Monoclinic Bi4O4IBr3 from first principles

This crystal was derived from BiSBr (Pnma) by replacing S by O, then replacing 25% of the Br by I in an ordered pattern.

How was it computed?
The geometry is from r2SCAN (500 eV cutoff) under symmetry constraints. Values from PBEsol and the machine-learned potential SevenNet-0 follow a separate relaxation.

Computing times, on virtual CPUs of a shared Intel Xeon (Granite Rapids) server
Method | k-points | One run
r2SCAN | 4×7×3 | 2.2 min on 2 CPUs
PBEsol | 4×7×3 | 4.2 min on 1 CPU
SevenNet-0 | n/a | under 1 s on 1 CPU
One run is the wall time to compute the 12-atom cell from scratch, at fixed geometry with those k-points, plus any analysis of its bands, orbitals and charges, which differs between methods.

Spin-orbit coupling is left out of the properties listed below, though the crystal holds Bi and I. The formation energy's elemental references include the Br2 molecule and the I2 molecule.

Where are the atoms?
The crystal is monoclinic (Pm). Its primitive cell in extended XYZ format, in Å:
12
Lattice="7.4772 0 0.0228 0 3.9521 0 0.028 0 9.5229" pbc="T T T"
O 6.675 2.964 0.277
O 4.557 0.988 5.112
O 2.885 2.964 4.571
O 0.881 0.988 9.103
I 0.405 0.988 3.12
Br 3.432 2.964 7.896
Br 4.16 0.988 1.666
Br 7.046 2.964 6.436
Bi 6.225 0.988 8.822
Bi 1.33 2.964 0.582
Bi 2.458 0.988 5.575
Bi 4.978 2.964 4.113

What does the calculation predict?
Band gap (eV): r2SCAN gives 2.58, PBEsol gives 2.19
Formation energy (eV/atom): r2SCAN gives −1.167, PBEsol gives −1.118, SevenNet-0 gives −1.081
Volume per atom (Å³): r2SCAN gives 23.45, PBEsol gives 22.34, SevenNet-0 gives 24.05
Mean static permittivity: r2SCAN gives 26.9, PBEsol gives 26.1

In r2SCAN the valence edge is mainly I p; the conduction edge is mainly Bi p.

What has been measured?
A sample of this composition has been made, with a cell that fits P4/nmm (Kong et al., 2019).

What is known of its stability?
At 0 K, r2SCAN finds no imaginary vibration at the zone centre. Its r2SCAN energy of mixing from BiOBr and BiOI in the Pnma structure is +7 meV/atom.